Relaxed structures: Sc2Si2O7

In Sc2Si2O7, one Sc atom in 6 was replaced by Ti, In or Hf. All runs used one cell of 33 atoms, in which the atoms and the lattice relaxed.

Ti substituting for Sc in Sc2Si2O7 (C2/m), 1 in 6, spin-polarized, relaxed in PBE (VASP):
{"group": "C2", "cell": {"a": 12.617, "b": 8.571, "c": 7.168, "beta": 93.09}, "sites": [["O", "2b", 0, 0.8321, 0.5], ["O", "4c", 0.0056, 0.492, 0.7804], ["O", "4c", 0.0084, 0.1769, 0.7719], ["O", "4c", 0.0573, 0.8336, 0.163], ["O", "4c", 0.1075, 0.3371, 0.5031], ["O", "4c", 0.153, 0.6765, 0.897], ["O", "4c", 0.1597, 0.992, 0.8938], ["O", "4c", 0.1702, 0.3225, 0.1705], ["O", "4c", 0.1741, 0.9916, 0.4377], ["O", "4c", 0.175, 0.6759, 0.4402], ["O", "4c", 0.2251, 0.3338, 0.8305], ["Sc", "2a", 0, 0.0227, 0], ["Sc", "4c", 0.1659, 0.524, 0.668], ["Sc", "4c", 0.166, 0.1442, 0.6653], ["Si", "4c", 0.062, 0.334, 0.283], ["Si", "4c", 0.1058, 0.8329, 0.3809], ["Si", "4c", 0.2257, 0.8323, 0.9524], ["Ti", "2a", 0, 0.6464, 0]]}

In substituting for Sc in Sc2Si2O7 (C2/m), 1 in 6, relaxed in PBE (VASP):
{"group": "C2", "cell": {"a": 12.695, "b": 8.617, "c": 7.207, "beta": 93.36}, "sites": [["In", "2a", 0, 0.6401, 0], ["O", "2b", 0, 0.8266, 0.5], ["O", "4c", 0.0071, 0.176, 0.7735], ["O", "4c", 0.0102, 0.4899, 0.7647], ["O", "4c", 0.0593, 0.8372, 0.1655], ["O", "4c", 0.1092, 0.3311, 0.5023], ["O", "4c", 0.1586, 0.9908, 0.8941], ["O", "4c", 0.1637, 0.6763, 0.8881], ["O", "4c", 0.1643, 0.3416, 0.1637], ["O", "4c", 0.1737, 0.9887, 0.4435], ["O", "4c", 0.1753, 0.6747, 0.4371], ["O", "4c", 0.2247, 0.3333, 0.8307], ["Sc", "2a", 0, 0.0237, 0], ["Sc", "4c", 0.1667, 0.1433, 0.6688], ["Sc", "4c", 0.1689, 0.5219, 0.6632], ["Si", "4c", 0.0608, 0.3332, 0.2854], ["Si", "4c", 0.1055, 0.8317, 0.3834], ["Si", "4c", 0.229, 0.8351, 0.9508]]}

Hf substituting for Sc in Sc2Si2O7 (C2/m), 1 in 6, spin-polarized, relaxed in PBE (VASP):
{"group": "C2", "cell": {"a": 12.688, "b": 8.614, "c": 7.236, "beta": 93.13}, "sites": [["Hf", "2a", 0, 0.6464, 0], ["O", "2b", 0, 0.831, 0.5], ["O", "4c", 0.003, 0.4903, 0.7826], ["O", "4c", 0.0077, 0.1784, 0.7722], ["O", "4c", 0.0579, 0.8297, 0.1669], ["O", "4c", 0.1066, 0.3386, 0.5025], ["O", "4c", 0.154, 0.6765, 0.8988], ["O", "4c", 0.1578, 0.9899, 0.8932], ["O", "4c", 0.1714, 0.3233, 0.174], ["O", "4c", 0.1731, 0.9916, 0.438], ["O", "4c", 0.1759, 0.6776, 0.4398], ["O", "4c", 0.2253, 0.3346, 0.8351], ["Sc", "2a", 0, 0.0268, 0], ["Sc", "4c", 0.1655, 0.1472, 0.6672], ["Sc", "4c", 0.1707, 0.5213, 0.6643], ["Si", "4c", 0.0633, 0.3321, 0.285], ["Si", "4c", 0.1062, 0.8331, 0.3845], ["Si", "4c", 0.2262, 0.8338, 0.9505]]}
